Relaxed structures: SnSi5Ge5C

A uniaxial stress strained SnSi5Ge5C along [100]. Positive strain is tensile. Indices refer to the conventional cell of the ordered crystal (Pm). The atoms and the rest of the lattice relaxed, so that the only stress is the imposed one.

SnSi5Ge5C (Pm), -2% uniaxial strain along [100], relaxed in PBEsol:
{"group": "Pm", "cell": {"a": 6.525, "b": 3.845, "c": 9.557, "beta": 90.6}, "sites": [["C", "1b", 0.8289, 0.5, 0.9385], ["Ge", "1a", 0.3329, 0, 0.917], ["Ge", "1a", 0.659, 0, 0.5822], ["Ge", "1a", 0.995, 0, 0.2372], ["Ge", "1b", 0.1775, 0.5, 0.5728], ["Ge", "1b", 0.5065, 0.5, 0.2417], ["Si", "1a", 0.3312, 0, 0.667], ["Si", "1a", 0.6682, 0, 0.3358], ["Si", "1a", 0.9585, 0, 0.9883], ["Si", "1b", 0.1648, 0.5, 0.3217], ["Si", "1b", 0.5395, 0.5, 0.9907], ["Sn", "1b", 0.8381, 0.5, 0.707]]}

SnSi5Ge5C (Pm), -1% uniaxial strain along [100], relaxed in PBEsol:
{"group": "Pm", "cell": {"a": 6.591, "b": 3.833, "c": 9.541, "beta": 90.37}, "sites": [["C", "1b", 0.828, 0.5, 0.9381], ["Ge", "1a", 0.3332, 0, 0.9172], ["Ge", "1a", 0.6575, 0, 0.5825], ["Ge", "1a", 0.9944, 0, 0.238], ["Ge", "1b", 0.1774, 0.5, 0.5734], ["Ge", "1b", 0.506, 0.5, 0.2418], ["Si", "1a", 0.3319, 0, 0.667], ["Si", "1a", 0.6684, 0, 0.3356], ["Si", "1a", 0.9588, 0, 0.9886], ["Si", "1b", 0.1655, 0.5, 0.3216], ["Si", "1b", 0.5401, 0.5, 0.9905], ["Sn", "1b", 0.8388, 0.5, 0.7059]]}

SnSi5Ge5C (Pm), +1% uniaxial strain along [100], relaxed in PBEsol:
{"group": "Pm", "cell": {"a": 6.724, "b": 3.808, "c": 9.509, "beta": 90.0}, "sites": [["C", "1b", 0.8264, 0.5, 0.9376], ["Ge", "1a", 0.3339, 0, 0.9178], ["Ge", "1a", 0.6538, 0, 0.5831], ["Ge", "1a", 0.9938, 0, 0.2392], ["Ge", "1b", 0.1764, 0.5, 0.5741], ["Ge", "1b", 0.5058, 0.5, 0.242], ["Si", "1a", 0.3325, 0, 0.6669], ["Si", "1a", 0.6698, 0, 0.3354], ["Si", "1a", 0.9587, 0, 0.9888], ["Si", "1b", 0.1677, 0.5, 0.321], ["Si", "1b", 0.5415, 0.5, 0.99], ["Sn", "1b", 0.8396, 0.5, 0.7041]]}

SnSi5Ge5C (Pm), +2% uniaxial strain along [100], relaxed in PBEsol:
{"group": "Pm", "cell": {"a": 6.791, "b": 3.796, "c": 9.493, "beta": 90.21}, "sites": [["C", "1b", 0.8258, 0.5, 0.0626], ["Ge", "1a", 0.3345, 0, 0.0817], ["Ge", "1a", 0.6524, 0, 0.4167], ["Ge", "1a", 0.9932, 0, 0.7604], ["Ge", "1b", 0.1765, 0.5, 0.4256], ["Ge", "1b", 0.5053, 0.5, 0.7579], ["Si", "1a", 0.333, 0, 0.333], ["Si", "1a", 0.67, 0, 0.6648], ["Si", "1a", 0.9583, 0, 0.0112], ["Si", "1b", 0.1682, 0.5, 0.6792], ["Si", "1b", 0.5424, 0.5, 0.0102], ["Sn", "1b", 0.8405, 0.5, 0.2967]]}

SnSi5Ge5C (Pm), +2% uniaxial strain along [100], other dimensions held, relaxed in PBEsol:
{"group": "Pm", "cell": {"a": 6.791, "b": 3.821, "c": 9.524, "beta": 90.19}, "sites": [["C", "1b", 0.8255, 0.5, 0.9372], ["Ge", "1a", 0.3348, 0, 0.9178], ["Ge", "1a", 0.6528, 0, 0.5832], ["Ge", "1a", 0.9934, 0, 0.2399], ["Ge", "1b", 0.1762, 0.5, 0.5748], ["Ge", "1b", 0.5055, 0.5, 0.2421], ["Si", "1a", 0.3332, 0, 0.6666], ["Si", "1a", 0.67, 0, 0.3352], ["Si", "1a", 0.9584, 0, 0.989], ["Si", "1b", 0.1682, 0.5, 0.3211], ["Si", "1b", 0.5422, 0.5, 0.9897], ["Sn", "1b", 0.8398, 0.5, 0.7033]]}
